Relaxed structures: GaB2NAs2

In GaB2NAs2, every As atom was replaced by P or Sb. Each began in the structure of GaB2NAs2, and the atoms and the lattice relaxed within its symmetry.

GaB2NAs2 (P3m1), relaxed in AM05 (SIESTA):
{"group": "P3m1", "cell": {"a": 3.339, "c": 8.222}, "sites": [["As", "1a", 0, 0, 0.9834], ["As", "1c", "2/3", "1/3", 0.3217], ["B", "1a", 0, 0, 0.2354], ["B", "1b", "1/3", "2/3", 0.8895], ["Ga", "1c", "2/3", "1/3", 0.6209], ["N", "1b", "1/3", "2/3", 0.6991]]}

GaB2NP2 (P3m1), relaxed in AM05 (SIESTA):
{"group": "P3m1", "cell": {"a": 3.213, "c": 7.951}, "sites": [["B", "1a", 0, 0, 0.2346], ["B", "1b", "1/3", "2/3", 0.8975], ["Ga", "1c", "2/3", "1/3", 0.6143], ["N", "1b", "1/3", "2/3", 0.6997], ["P", "1a", 0, 0, 0.987], ["P", "1c", "2/3", "1/3", 0.3168]]}

GaB2NSb2 (P3m1), relaxed in r2SCAN (VASP):
{"group": "P3m1", "cell": {"a": 3.579, "c": 8.821}, "sites": [["B", "1a", 0, 0, 0.2362], ["B", "1b", "1/3", "2/3", 0.8748], ["Ga", "1c", "2/3", "1/3", 0.6318], ["N", "1b", "1/3", "2/3", 0.6992], ["Sb", "1a", 0, 0, 0.9797], ["Sb", "1c", "2/3", "1/3", 0.3284]]}

GaB2NSb2 (P3m1), relaxed in AM05 (SIESTA):
{"group": "P3m1", "cell": {"a": 3.585, "c": 8.811}, "sites": [["B", "1a", 0, 0, 0.236], ["B", "1b", "1/3", "2/3", 0.8757], ["Ga", "1c", "2/3", "1/3", 0.6319], ["N", "1b", "1/3", "2/3", 0.6993], ["Sb", "1a", 0, 0, 0.9792], ["Sb", "1c", "2/3", "1/3", 0.328]]}

GaB2NP2 (P3m1), held on the lattice of GaB2NAs2, relaxed in AM05 (SIESTA):
{"group": "P3m1", "cell": {"a": 3.339, "c": 8.223}, "sites": [["B", "1a", 0, 0, 0.2332], ["B", "1b", "1/3", "2/3", 0.8968], ["Ga", "1c", "2/3", "1/3", 0.617], ["N", "1b", "1/3", "2/3", 0.7024], ["P", "1a", 0, 0, 0.9858], ["P", "1c", "2/3", "1/3", 0.3148]]}
